Trigonal TiZrS2Se2 from first principles

This crystal was derived from HfZrS2Se2 (P-3m1; itself made from HfS2 by substitution) by replacing Hf by Ti.

How was it computed?
The geometry is from PBE+D3(BJ) (VASP, 450 eV cutoff) under symmetry constraints. Single-point runs followed with MS2 (GPAW).

Computing times, on virtual CPUs of a shared server
Method | k-points | One run
PBE+D3(BJ) (VASP) | 13×13×4 | not given
MS2 (GPAW) | 13×13×4 | 4.8 min on 4 CPUs
One run is the wall time to compute the 6-atom cell from scratch, at fixed geometry with those k-points, plus any analysis of its bands, orbitals and charges, which differs between methods.

The density of states is a broadened average over interpolated bands, and can be 20% or more from the value at the Fermi level itself. The orbitals' densities at the program's own Fermi level add up to more than the PBE+D3(BJ) density of states. Two such values in three are over 10% too low, and some by half. The formation energy's elemental references include the S8 molecule.

Where are the atoms?
data_TiZrS2Se2
_symmetry_space_group_name_H-M 'P-3m1'
_symmetry_Int_Tables_number 164
_cell_length_a 3.544
_cell_length_b 3.544
_cell_length_c 11.546
_cell_angle_alpha 90
_cell_angle_beta 90
_cell_angle_gamma 120
loop_
_atom_site_label
_atom_site_fract_x
_atom_site_fract_y
_atom_site_fract_z
S1 0.6667 0.3333 0.3827
Se1 0.3333 0.6667 0.1465
Zr1 0 0 0
Ti1 0 0 0.5

What does the calculation predict?
Method | Formation energy (eV/atom) | Volume per atom (Å³) | Density of states at E_F (states/eV per atom)
PBE+D3(BJ) | −1.326 | 20.93 | 0.24
MS2 | n/a | n/a | 0.17

It has no band gap in PBE+D3(BJ).